Relaxed structures: InN

Films of InN with (001) faces were cut to different thicknesses. Each has the bulk's composition, and bare surfaces. The in-plane lattice was held at the bulk's, and all atoms relaxed.

The (001) surface of InN (Fm-3m), 7.1 Å film, relaxed in PBE (GPAW):
6
Lattice="3.321 0 0 0 3.321 0 0 0 17.7083" pbc="T T F"
N 0 0 6.525
In 1.661 1.661 6.528
In 0 0 8.854
N 1.661 1.661 8.854
N 0 0 11.183
In 1.661 1.661 11.18

The (001) surface of InN (Fm-3m), 9.4 Å film, relaxed in PBE (GPAW):
8
Lattice="3.321 0 0 0 3.321 0 0 0 20.0624" pbc="T T F"
N 0 0 6.524
In 1.661 1.661 6.532
In 0 0 8.852
N 1.661 1.661 8.858
N 0 0 11.205
In 1.661 1.661 11.21
In 0 0 13.53
N 1.661 1.661 13.538

The (001) surface of InN (Fm-3m), 11.8 Å film, relaxed in PBE (GPAW):
10
Lattice="3.321 0 0 0 3.321 0 0 0 22.4166" pbc="T T F"
N 0 0 6.526
In 1.661 1.661 6.533
In 0 0 8.854
N 1.661 1.661 8.859
N 0 0 11.208
In 1.661 1.661 11.208
In 0 0 13.562
N 1.661 1.661 13.557
N 0 0 15.89
In 1.661 1.661 15.883

The (001) surface of InN (Fm-3m), 14.1 Å film, relaxed in PBE (GPAW):
12
Lattice="3.321 0 0 0 3.321 0 0 0 24.7707" pbc="T T F"
N 0 0 6.527
In 1.661 1.661 6.535
In 0 0 8.855
N 1.661 1.661 8.86
N 0 0 11.21
In 1.661 1.661 11.21
In 0 0 13.561
N 1.661 1.661 13.561
N 0 0 15.91
In 1.661 1.661 15.916
In 0 0 18.236
N 1.661 1.661 18.243
